Relaxed structures: In2GaAs3

The amount of Sn in In2GaAs3 was varied, by putting it in place of one In atom in cells of 30 and 12 atoms. In each cell the atoms and the lattice relaxed.

Sn substituting for In in In2GaAs3 (I-4m2), 10% Sn, relaxed in PBE (VASP):
30
Lattice="4.2823 8.5541 0 -8.5657 4.2776 0 2.1417 -6.4158 9.1351" pbc="T T T"
Ga -8.54 4.27 0.007
Ga -0.026 4.285 0.007
Ga -0.021 8.537 0.012
Ga -4.263 8.572 0.012
As -4.274 2.137 1.36
As 0 2.139 1.37
As -4.292 6.418 1.36
As -0.005 6.41 1.388
As -4.279 10.699 1.388
In -6.403 2.12 2.961
In -2.146 2.121 2.965
In 2.145 2.156 2.965
In -2.163 6.435 2.961
In 2.141 6.416 2.976
As -2.123 -0.002 4.566
As 2.132 -0.002 4.563
As -2.132 4.279 4.563
As 2.122 4.279 4.566
As -2.142 8.554 4.567
In -4.273 -0.004 6.135
In 4.273 4.281 6.135
In -0.007 -0.008 6.187
Sn -4.283 4.277 6.16
In 0.007 4.285 6.187
As -0.007 -2.156 7.761
As -4.276 -2.121 7.761
As -4.285 2.129 7.772
As 0 2.139 7.766
As 4.284 2.148 7.772
Ga -2.141 -2.138 9.13

Sn substituting for In in In2GaAs3 (I-4m2), 25% Sn, relaxed in PBE (VASP):
12
Lattice="-4.3267 4.2815 0 -4.3296 -4.2845 0 -2.1648 -2.1423 9.1705" pbc="T T T"
Ga -4.33 -4.285 0.012
Ga -4.328 -0.002 0.016
As -4.341 -2.144 1.381
As -4.315 2.141 1.381
In -2.165 -2.142 2.948
In -6.493 -2.144 2.973
As -6.46 0.004 4.577
As -2.196 -0.007 4.577
Sn -4.33 -4.285 6.159
In -4.328 -0.002 6.2
As -8.658 -2.141 7.815
As -4.327 -2.147 7.815
